Computed properties of TiTaGe (Pmmn)

This crystal was built from TiMoGe (Pmmn) by replacing Mo by Ta.

Structure relaxed by PBEsol in a DFT program. Relaxed separately: the machine-learned potential PET-OMAD-S.

Computing times, on virtual CPUs of a shared Intel Xeon server
Method | k-points | One run
PBEsol | 12×10×6 | 82 s on 1 CPU
r2SCAN | 12×10×6 | 1.8 min on 1 CPU
HSE06 | 10×8×5 | 77 s on 6 CPUs
PET-OMAD-S | n/a | under 1 s on 1 CPU
One run is the wall time to compute the 6-atom cell from scratch, at fixed geometry with those k-points, plus any analysis of its bands, orbitals and charges, which differs between methods.

The plasma energy is the unscreened one, from the bands' slopes on the Fermi surface, which was sampled on a fine grid of its own, and not on the k-mesh. It is not the plasmon's energy, which is shifted by transitions between bands. Among metals that have been measured, Drude fits to optical data mostly come within 10% of such values for simple and noble metals. They are up to about 40% lower for transition metals and their compounds, and lower still for strongly correlated ones. The mean over directions is a root mean square. Spin-orbit coupling can matter with Ta: in tests on metals with 5d elements, it lowered the plasma energy by 5% typically and 17% at most. The resistivity is only the part that phonons cause in a perfect, ordered crystal, by the Boltzmann equation with harmonic phonons and no thermal expansion. In tests, half of 74 compounds measured 1.1 to 2 times r2SCAN's value, or 1.2 to 2.1 times PBEsol's, in part from their defects. A quarter measured more, carbides often several times as much, and a few about a third less than was computed. Spin-orbit coupling is left out, and can matter with Ta: in tests with Ta, W, Re, Ir and Pt, leaving it out put the resistivity 4 to 36% low. The mean over directions is the inverse of the mean conductivity, and is near a polycrystal's value.

The crystal is orthorhombic (Pmmn). Its primitive cell in POSCAR format:
TiTaGe
1.0
3.4577 0 0
0 4.0529 0
0 0 7.1263
Ti Ge Ta
2 2 2
Direct
0 0 0.1456
0.5 0.5 0.8544
0 0 0.7809
0.5 0.5 0.2191
0 0.5 0.5141
0.5 0 0.4859

At 0 K, PBEsol finds no imaginary vibration in a supercell of 144 atoms.

Property | Method and value
Formation energy (eV/atom) | PBEsol gives −0.497, PET-OMAD-S gives −0.502
Volume per atom (Å³) | PBEsol gives 16.64, PET-OMAD-S gives 16.65
Resistivity from phonons at 300 K (mean over directions), in μΩ cm | PBEsol gives 32.0
Drude plasma energy (mean over directions), in eV | PBEsol gives 3.74

It has no band gap in PBEsol, and the states at the Fermi level are mainly Ti d and Ta d. It has none in HSE06 either.